Relaxed structures: Ru3CoAl4

In Ru3CoAl4, one Co atom in 4 was replaced by Fe, Cu or Ga. All runs used one cell of 32 atoms, in which the atoms and the lattice relaxed.

Ru3CoAl4 (P4/mmm), relaxed in r2SCAN:
{"group": "P4/mmm", "cell": {"a": 2.95, "c": 11.784}, "sites": [["Al", "2g", 0, 0, 0.1274], ["Al", "2g", 0, 0, 0.3808], ["Co", "1d", 0.5, 0.5, 0.5], ["Ru", "1c", 0.5, 0.5, 0], ["Ru", "2h", 0.5, 0.5, 0.2565]]}

Ru3CoAl4 (P4/mmm), relaxed in PBEsol:
{"group": "P4/mmm", "cell": {"a": 2.945, "c": 11.761}, "sites": [["Al", "2g", 0, 0, 0.1274], ["Al", "2g", 0, 0, 0.3812], ["Co", "1d", 0.5, 0.5, 0.5], ["Ru", "1c", 0.5, 0.5, 0], ["Ru", "2h", 0.5, 0.5, 0.2562]]}

Ru3CoAl4 (P4/mmm), relaxed in HSE06:
{"group": "P4/mmm", "cell": {"a": 2.942, "c": 11.743}, "sites": [["Al", "2g", 0, 0, 0.1277], ["Al", "2g", 0, 0, 0.3793], ["Co", "1d", 0.5, 0.5, 0.5], ["Ru", "1c", 0.5, 0.5, 0], ["Ru", "2h", 0.5, 0.5, 0.2572]]}

Fe substituting for Co in Ru3CoAl4 (P4/mmm), 1 in 4, relaxed in r2SCAN:
{"group": "I4/mmm", "cell": {"a": 5.9, "c": 23.573}, "sites": [["Al", "16m", 0.2492, 0.2492, 0.4409], ["Al", "16m", 0.2498, 0.2498, 0.1862], ["Co", "2a", 0, 0, 0], ["Co", "4c", 0, 0.5, 0], ["Fe", "2b", 0, 0, 0.5], ["Ru", "4d", 0, 0.5, 0.25], ["Ru", "4e", 0, 0, 0.1213], ["Ru", "4e", 0, 0, 0.25], ["Ru", "4e", 0, 0, 0.378], ["Ru", "8g", 0, 0.5, 0.1219]]}

Fe substituting for Co in Ru3CoAl4 (P4/mmm), 1 in 4, relaxed in PBEsol:
{"group": "I4/mmm", "cell": {"a": 5.891, "c": 23.513}, "sites": [["Al", "16m", 0.2498, 0.2498, 0.441], ["Al", "16m", 0.2499, 0.2499, 0.1862], ["Co", "2a", 0, 0, 0], ["Co", "4c", 0, 0.5, 0], ["Fe", "2b", 0, 0, 0.5], ["Ru", "4d", 0, 0.5, 0.25], ["Ru", "4e", 0, 0, 0.1216], ["Ru", "4e", 0, 0, 0.2501], ["Ru", "4e", 0, 0, 0.3783], ["Ru", "8g", 0, 0.5, 0.122]]}

Fe substituting for Co in Ru3CoAl4 (P4/mmm), 1 in 4, relaxed in HSE06:
{"group": "I4/mmm", "cell": {"a": 5.876, "c": 23.54}, "sites": [["Al", "16m", 0.2478, 0.2478, 0.4406], ["Al", "16m", 0.2493, 0.2493, 0.186], ["Co", "2a", 0, 0, 0], ["Co", "4c", 0, 0.5, 0], ["Fe", "2b", 0, 0, 0.5], ["Ru", "4d", 0, 0.5, 0.25], ["Ru", "4e", 0, 0, 0.1206], ["Ru", "4e", 0, 0, 0.2498], ["Ru", "4e", 0, 0, 0.3775], ["Ru", "8g", 0, 0.5, 0.1215]]}

Cu substituting for Co in Ru3CoAl4 (P4/mmm), 1 in 4, relaxed in r2SCAN:
{"group": "I4/mmm", "cell": {"a": 5.935, "c": 23.478}, "sites": [["Al", "16m", 0.2441, 0.2441, 0.0611], ["Al", "16m", 0.2478, 0.2478, 0.3136], ["Co", "2a", 0, 0, 0], ["Co", "4c", 0, 0.5, 0], ["Cu", "2b", 0, 0, 0.5], ["Ru", "4d", 0, 0.5, 0.25], ["Ru", "4e", 0, 0, 0.1239], ["Ru", "4e", 0, 0, 0.2496], ["Ru", "4e", 0, 0, 0.3803], ["Ru", "8g", 0, 0.5, 0.1216]]}

Cu substituting for Co in Ru3CoAl4 (P4/mmm), 1 in 4, relaxed in PBEsol:
{"group": "I4/mmm", "cell": {"a": 5.923, "c": 23.43}, "sites": [["Al", "16m", 0.2442, 0.2442, 0.0607], ["Al", "16m", 0.2475, 0.2475, 0.3136], ["Co", "2a", 0, 0, 0], ["Co", "4c", 0, 0.5, 0], ["Cu", "2b", 0, 0, 0.5], ["Ru", "4d", 0, 0.5, 0.25], ["Ru", "4e", 0, 0, 0.1241], ["Ru", "4e", 0, 0, 0.2494], ["Ru", "4e", 0, 0, 0.3802], ["Ru", "8g", 0, 0.5, 0.1216]]}

Cu substituting for Co in Ru3CoAl4 (P4/mmm), 1 in 4, relaxed in HSE06:
{"group": "I4/mmm", "cell": {"a": 5.93, "c": 23.355}, "sites": [["Al", "16m", 0.2425, 0.2425, 0.0624], ["Al", "16m", 0.2479, 0.2479, 0.3136], ["Co", "2a", 0, 0, 0], ["Co", "4c", 0, 0.5, 0], ["Cu", "2b", 0, 0, 0.5], ["Ru", "4d", 0, 0.5, 0.25], ["Ru", "4e", 0, 0, 0.124], ["Ru", "4e", 0, 0, 0.25], ["Ru", "4e", 0, 0, 0.3812], ["Ru", "8g", 0, 0.5, 0.1216]]}

Ga substituting for Co in Ru3CoAl4 (P4/mmm), 1 in 4, relaxed in r2SCAN:
{"group": "I4/mmm", "cell": {"a": 5.98, "c": 23.373}, "sites": [["Al", "16m", 0.2362, 0.2362, 0.0629], ["Al", "16m", 0.2446, 0.2446, 0.3135], ["Co", "2a", 0, 0, 0], ["Co", "4c", 0, 0.5, 0], ["Ga", "2b", 0, 0, 0.5], ["Ru", "4d", 0, 0.5, 0.25], ["Ru", "4e", 0, 0, 0.1264], ["Ru", "4e", 0, 0, 0.2495], ["Ru", "4e", 0, 0, 0.3847], ["Ru", "8g", 0, 0.5, 0.1217]]}

Ga substituting for Co in Ru3CoAl4 (P4/mmm), 1 in 4, relaxed in PBEsol:
{"group": "I4/mmm", "cell": {"a": 5.968, "c": 23.324}, "sites": [["Al", "16m", 0.2359, 0.2359, 0.0625], ["Al", "16m", 0.2443, 0.2443, 0.3134], ["Co", "2a", 0, 0, 0], ["Co", "4c", 0, 0.5, 0], ["Ga", "2b", 0, 0, 0.5], ["Ru", "4d", 0, 0.5, 0.25], ["Ru", "4e", 0, 0, 0.1268], ["Ru", "4e", 0, 0, 0.2492], ["Ru", "4e", 0, 0, 0.3847], ["Ru", "8g", 0, 0.5, 0.1218]]}

Ga substituting for Co in Ru3CoAl4 (P4/mmm), 1 in 4, relaxed in HSE06:
{"group": "I4/mmm", "cell": {"a": 5.977, "c": 23.232}, "sites": [["Al", "16m", 0.235, 0.235, 0.0639], ["Al", "16m", 0.2452, 0.2452, 0.3133], ["Co", "2a", 0, 0, 0], ["Co", "4c", 0, 0.5, 0], ["Ga", "2b", 0, 0, 0.5], ["Ru", "4d", 0, 0.5, 0.25], ["Ru", "4e", 0, 0, 0.1262], ["Ru", "4e", 0, 0, 0.2505], ["Ru", "4e", 0, 0, 0.3868], ["Ru", "8g", 0, 0.5, 0.1217]]}
